Relaxed structures: Sn2GeSi

A uniaxial stress strained Sn2GeSi along [010]. Positive strain is tensile. Indices refer to the conventional cell of the ordered crystal (Pmm2). On the tetragonal axes of the simpler crystal in which Ge and Sn aren't told apart, [010] is of the type <100>. The atoms and the rest of the lattice relaxed, so that the only stress is the imposed one.

Sn2GeSi (Pmm2), relaxed in BLYP (VASP):
{"group": "Pmm2", "cell": {"a": 4.397, "b": 4.451, "c": 6.34}, "sites": [["Ge", "1b", 0, 0.5, 0.7294], ["Si", "1d", 0.5, 0.5, 0.5147], ["Sn", "1a", 0, 0, 0.9824], ["Sn", "1c", 0.5, 0, 0.2735]]}

Sn2GeSi (Pmm2), relaxed in rMS-RPBEl (VASP):
{"group": "Pmm2", "cell": {"a": 4.25, "b": 4.32, "c": 6.141}, "sites": [["Ge", "1b", 0, 0.5, 0.729], ["Si", "1d", 0.5, 0.5, 0.5155], ["Sn", "1a", 0, 0, 0.9815], ["Sn", "1c", 0.5, 0, 0.2739]]}

Sn2GeSi (Pmm2), -0.75% uniaxial strain along [010], relaxed in r2SCAN (VASP):
{"group": "Pmm2", "cell": {"a": 4.243, "b": 4.265, "c": 6.131}, "sites": [["Ge", "1b", 0, 0.5, 0.7287], ["Si", "1d", 0.5, 0.5, 0.5161], ["Sn", "1a", 0, 0, 0.982], ["Sn", "1c", 0.5, 0, 0.2733]]}

Sn2GeSi (Pmm2), -0.75% uniaxial strain along [010], relaxed in PBEsol (Quantum ESPRESSO):
{"group": "Pmm2", "cell": {"a": 4.233, "b": 4.26, "c": 6.115}, "sites": [["Ge", "1b", 0, 0.5, 0.7281], ["Si", "1d", 0.5, 0.5, 0.5165], ["Sn", "1a", 0, 0, 0.9817], ["Sn", "1c", 0.5, 0, 0.2738]]}

Sn2GeSi (Pmm2), -0.75% uniaxial strain along [010], relaxed in BLYP (VASP):
{"group": "Pmm2", "cell": {"a": 4.402, "b": 4.417, "c": 6.354}, "sites": [["Ge", "1b", 0, 0.5, 0.7288], ["Si", "1d", 0.5, 0.5, 0.5152], ["Sn", "1a", 0, 0, 0.9832], ["Sn", "1c", 0.5, 0, 0.2728]]}

Sn2GeSi (Pmm2), -0.75% uniaxial strain along [010], relaxed in rMS-RPBEl (VASP):
{"group": "Pmm2", "cell": {"a": 4.253, "b": 4.288, "c": 6.159}, "sites": [["Ge", "1b", 0, 0.5, 0.7289], ["Si", "1d", 0.5, 0.5, 0.5161], ["Sn", "1a", 0, 0, 0.982], ["Sn", "1c", 0.5, 0, 0.273]]}

Sn2GeSi (Pmm2), -1.5% uniaxial strain along [010], relaxed in r2SCAN (VASP):
{"group": "Pmm2", "cell": {"a": 4.233, "b": 4.245, "c": 6.148}, "sites": [["Ge", "1c", 0.5, 0, 0.2719], ["Si", "1d", 0.5, 0.5, 0.4834], ["Sn", "1a", 0, 0, 0.0174], ["Sn", "1b", 0, 0.5, 0.7274]]}

Sn2GeSi (Pmm2), -1.5% uniaxial strain along [010], relaxed in PBEsol (Quantum ESPRESSO):
{"group": "Pmm2", "cell": {"a": 4.228, "b": 4.237, "c": 6.135}, "sites": [["Ge", "1c", 0.5, 0, 0.2726], ["Si", "1d", 0.5, 0.5, 0.4828], ["Sn", "1a", 0, 0, 0.0176], ["Sn", "1b", 0, 0.5, 0.727]]}

Sn2GeSi (Pmm2), -1.5% uniaxial strain along [010], relaxed in BLYP (VASP):
{"group": "Pmm2", "cell": {"a": 4.384, "b": 4.405, "c": 6.37}, "sites": [["Ge", "1c", 0.5, 0, 0.2717], ["Si", "1d", 0.5, 0.5, 0.4843], ["Sn", "1a", 0, 0, 0.0161], ["Sn", "1b", 0, 0.5, 0.7279]]}

Sn2GeSi (Pmm2), -1.5% uniaxial strain along [010], relaxed in rMS-RPBEl (VASP):
{"group": "Pmm2", "cell": {"a": 4.254, "b": 4.255, "c": 6.178}, "sites": [["Ge", "1b", 0, 0.5, 0.7287], ["Si", "1d", 0.5, 0.5, 0.5166], ["Sn", "1a", 0, 0, 0.9825], ["Sn", "1c", 0.5, 0, 0.2722]]}

Sn2GeSi (Pmm2), -2.25% uniaxial strain along [010], relaxed in r2SCAN (VASP):
{"group": "Pmm2", "cell": {"a": 4.201, "b": 4.248, "c": 6.166}, "sites": [["Ge", "1c", 0.5, 0, 0.2725], ["Si", "1d", 0.5, 0.5, 0.4828], ["Sn", "1a", 0, 0, 0.0167], ["Sn", "1b", 0, 0.5, 0.7281]]}

Sn2GeSi (Pmm2), -2.25% uniaxial strain along [010], relaxed in PBEsol (Quantum ESPRESSO):
{"group": "Pmm2", "cell": {"a": 4.195, "b": 4.241, "c": 6.154}, "sites": [["Ge", "1c", 0.5, 0, 0.2733], ["Si", "1d", 0.5, 0.5, 0.4821], ["Sn", "1a", 0, 0, 0.0168], ["Sn", "1b", 0, 0.5, 0.7278]]}

Sn2GeSi (Pmm2), -2.25% uniaxial strain along [010], relaxed in BLYP (VASP):
{"group": "Pmm2", "cell": {"a": 4.35, "b": 4.407, "c": 6.387}, "sites": [["Ge", "1c", 0.5, 0, 0.2722], ["Si", "1d", 0.5, 0.5, 0.4838], ["Sn", "1a", 0, 0, 0.0155], ["Sn", "1b", 0, 0.5, 0.7285]]}

Sn2GeSi (Pmm2), -2.25% uniaxial strain along [010], relaxed in rMS-RPBEl (VASP):
{"group": "Pmm2", "cell": {"a": 4.223, "b": 4.256, "c": 6.196}, "sites": [["Ge", "1c", 0.5, 0, 0.2716], ["Si", "1d", 0.5, 0.5, 0.4829], ["Sn", "1a", 0, 0, 0.017], ["Sn", "1b", 0, 0.5, 0.7285]]}

Sn2GeSi (Pmm2), -2.25% uniaxial strain along [010], other dimensions held, relaxed in r2SCAN (VASP):
{"group": "Pmm2", "cell": {"a": 4.201, "b": 4.241, "c": 6.114}, "sites": [["Ge", "1c", 0.5, 0, 0.2725], ["Si", "1d", 0.5, 0.5, 0.4827], ["Sn", "1a", 0, 0, 0.0169], ["Sn", "1b", 0, 0.5, 0.7278]]}

Sn2GeSi (Pmm2), -2.25% uniaxial strain along [010], other dimensions held, relaxed in PBEsol (Quantum ESPRESSO):
{"group": "Pmm2", "cell": {"a": 4.195, "b": 4.23, "c": 6.096}, "sites": [["Ge", "1c", 0.5, 0, 0.2733], ["Si", "1d", 0.5, 0.5, 0.4821], ["Sn", "1a", 0, 0, 0.0172], ["Sn", "1b", 0, 0.5, 0.7274]]}

Sn2GeSi (Pmm2), -2.25% uniaxial strain along [010], other dimensions held, relaxed in BLYP (VASP):
{"group": "Pmm2", "cell": {"a": 4.35, "b": 4.397, "c": 6.34}, "sites": [["Ge", "1c", 0.5, 0, 0.2722], ["Si", "1d", 0.5, 0.5, 0.4838], ["Sn", "1a", 0, 0, 0.0157], ["Sn", "1b", 0, 0.5, 0.7283]]}

Sn2GeSi (Pmm2), -2.25% uniaxial strain along [010], other dimensions held, relaxed in rMS-RPBEl (VASP):
{"group": "Pmm2", "cell": {"a": 4.223, "b": 4.252, "c": 6.139}, "sites": [["Ge", "1c", 0.5, 0, 0.2715], ["Si", "1d", 0.5, 0.5, 0.483], ["Sn", "1a", 0, 0, 0.0171], ["Sn", "1b", 0, 0.5, 0.7284]]}
